Relaxed structures: CsNa2CeCl6

In CsNa2CeCl6, every Na atom was replaced by Li, K, Rb or Ag. Each began in the structure of CsNa2CeCl6, and the atoms and the lattice relaxed within its symmetry.

CsNa2CeCl6 (R3), spin-polarized, relaxed in PBEsol:
{"group": "R3", "cell": {"a": 7.272, "c": 19.715}, "sites": [["Ce", "3a", 0, 0, 0.4752], ["Cl", "9b", 0.0013, 0.3308, 0.8737], ["Cl", "9b", 0.0178, 0.5638, 0.0481], ["Cs", "3a", 0, 0, 0.0085], ["Na", "3a", 0, 0, 0.278], ["Na", "3a", 0, 0, 0.7946]]}

CsNa2CeCl6 (R3), spin-polarized, relaxed in r2SCAN:
{"group": "R3", "cell": {"a": 7.315, "c": 19.8}, "sites": [["Ce", "3a", 0, 0, 0.4753], ["Cl", "9b", 0.0065, 0.3339, 0.873], ["Cl", "9b", 0.0155, 0.5569, 0.0474], ["Cs", "3a", 0, 0, 0.0118], ["Na", "3a", 0, 0, 0.2784], ["Na", "3a", 0, 0, 0.7947]]}

CsNa2CeCl6 (R3), spin-polarized, relaxed in PBE0:
{"group": "R3", "cell": {"a": 7.385, "c": 20.042}, "sites": [["Ce", "3a", 0, 0, 0.4757], ["Cl", "9b", 0.0002, 0.3346, 0.5397], ["Cl", "9b", 0.0198, 0.5677, 0.0493], ["Cs", "3a", 0, 0, 0.0074], ["Na", "3a", 0, 0, 0.2783], ["Na", "3a", 0, 0, 0.7929]]}

CsLi2CeCl6 (R-3), spin-polarized, relaxed in r2SCAN:
{"group": "R-3", "cell": {"a": 6.727, "c": 24.993}, "sites": [["Ce", "3a", 0, 0, 0], ["Cl", "18f", 0.0007, 0.6508, 0.9421], ["Cs", "3b", 0, 0, 0.5], ["Li", "6c", 0, 0, 0.3288]]}

CsLi2CeCl6 (R-3), spin-polarized, relaxed in PBE0:
{"group": "R-3", "cell": {"a": 6.758, "c": 24.936}, "sites": [["Ce", "3b", 0, 0, 0.5], ["Cl", "18f", 0.0008, 0.3486, 0.4423], ["Cs", "3a", 0, 0, 0], ["Li", "6c", 0, 0, 0.1723]]}

CsK2CeCl6 (R3), spin-polarized, relaxed in r2SCAN:
{"group": "R3", "cell": {"a": 7.887, "c": 20.737}, "sites": [["Ce", "3a", 0, 0, 0.4751], ["Cl", "9b", 0.0182, 0.3733, 0.2094], ["Cl", "9b", 0.0363, 0.7519, 0.3883], ["Cs", "3a", 0, 0, 0.9935], ["K", "3a", 0, 0, 0.272], ["K", "3a", 0, 0, 0.7877]]}

CsK2CeCl6 (R3), spin-polarized, relaxed in PBE0:
{"group": "R3", "cell": {"a": 7.919, "c": 21.014}, "sites": [["Ce", "3a", 0, 0, 0.4753], ["Cl", "9b", 0.02, 0.3755, 0.2087], ["Cl", "9b", 0.0283, 0.7479, 0.3899], ["Cs", "3a", 0, 0, 0.9917], ["K", "3a", 0, 0, 0.2727], ["K", "3a", 0, 0, 0.7858]]}

CsRb2CeCl6 (R3), spin-polarized, relaxed in r2SCAN:
{"group": "R3", "cell": {"a": 8.137, "c": 20.831}, "sites": [["Ce", "3a", 0, 0, 0.4767], ["Cl", "9b", 0.0005, 0.7369, 0.3921], ["Cl", "9b", 0.0225, 0.3941, 0.2115], ["Cs", "3a", 0, 0, 0.9884], ["Rb", "3a", 0, 0, 0.2668], ["Rb", "3a", 0, 0, 0.7788]]}

CsRb2CeCl6 (R3), spin-polarized, relaxed in PBE0:
{"group": "R3", "cell": {"a": 8.141, "c": 21.165}, "sites": [["Ce", "3a", 0, 0, 0.5236], ["Cl", "9b", 0.0021, 0.7377, 0.607], ["Cl", "9b", 0.0612, 0.3575, 0.1229], ["Cs", "3a", 0, 0, 0.0122], ["Rb", "3a", 0, 0, 0.2214], ["Rb", "3a", 0, 0, 0.7317]]}

CsAg2CeCl6 (R3), spin-polarized, unstable to distortion according to a learned potential, relaxed in PBE0:
{"group": "R3", "cell": {"a": 7.288, "c": 19.844}, "sites": [["Ag", "3a", 0, 0, 0.2039], ["Ag", "3a", 0, 0, 0.7226], ["Ce", "3a", 0, 0, 0.5247], ["Cl", "9b", 0.0042, 0.3274, 0.7933], ["Cl", "9b", 0.1259, 0.7784, 0.2853], ["Cs", "3a", 0, 0, 0.9917]]}

CsAg2CeCl6 (R3), held on the lattice of CsNa2CeCl6, spin-polarized, relaxed in PBEsol:
{"group": "R3", "cell": {"a": 7.272, "c": 19.713}, "sites": [["Ag", "3a", 0, 0, 0.2792], ["Ag", "3a", 0, 0, 0.7952], ["Ce", "3a", 0, 0, 0.4762], ["Cl", "9b", 0.0144, 0.5524, 0.0488], ["Cl", "9b", 0.0168, 0.3437, 0.8726], ["Cs", "3a", 0, 0, 0.0068]]}

CsAg2CeCl6 (R3), held on the lattice of CsNa2CeCl6, spin-polarized, relaxed in r2SCAN:
{"group": "R3", "cell": {"a": 7.314, "c": 19.801}, "sites": [["Ag", "3a", 0, 0, 0.279], ["Ag", "3a", 0, 0, 0.7974], ["Ce", "3a", 0, 0, 0.4751], ["Cl", "9b", 0.0123, 0.5501, 0.0475], ["Cl", "9b", 0.0145, 0.3423, 0.8726], ["Cs", "3a", 0, 0, 0.0095]]}
